Relaxed structures: NbWS2Te2

Shear strain was applied to NbWS2Te2 between [11-20] and [1-100]. The strain is the decrease of the right angle between them, in hundredths of a radian. Indices refer to the conventional cell of the ordered crystal (P-6m2). Only the atoms relaxed in the strained cells.

NbWS2Te2 (P-6m2), relaxed in PBE+D3(BJ) (VASP):
{"group": "P-6m2", "cell": {"a": 3.383, "c": 12.695}, "sites": [["Nb", "1b", 0, 0, 0.5], ["S", "2i", "2/3", "1/3", 0.3791], ["Te", "2g", 0, 0, 0.1487], ["W", "1e", "2/3", "1/3", 0]]}

NbWS2Te2 (P-6m2), +1.8% shear strain between [11-20] and [1-100], relaxed in PBE+D3(BJ) (VASP):
{"group": "Pm", "cell": {"a": 3.357, "b": 12.695, "c": 3.383, "beta": 119.22}, "sites": [["Nb", "1b", 0.3335, 0.5, 0.6672], ["S", "2c", 0, 0.3791, 0.0027], ["Te", "2c", 0.3333, 0.1488, 0.6637], ["W", "1a", 0.9999, 0, 0.9999]]}

NbWS2Te2 (P-6m2), +3.6% shear strain between [11-20] and [1-100], relaxed in PBE+D3(BJ) (VASP):
{"group": "Pm", "cell": {"a": 3.33, "b": 12.695, "c": 3.383, "beta": 118.44}, "sites": [["Nb", "1b", 0.3335, 0.5, 0.6673], ["S", "2c", 0.9998, 0.3791, 0.0049], ["Te", "2c", 0.3334, 0.1489, 0.6613], ["W", "1a", 0, 0, 0.0003]]}

NbWS2Te2 (P-6m2), +5.4% shear strain between [11-20] and [1-100], relaxed in PBE+D3(BJ) (VASP):
{"group": "Pm", "cell": {"a": 3.304, "b": 12.695, "c": 3.384, "beta": 117.66}, "sites": [["Nb", "1b", 0.3336, 0.5, 0.6679], ["S", "2c", 0.9995, 0.3791, 0.0075], ["Te", "2c", 0.3336, 0.1491, 0.6584], ["W", "1a", 0.0001, 0, 0.0003]]}
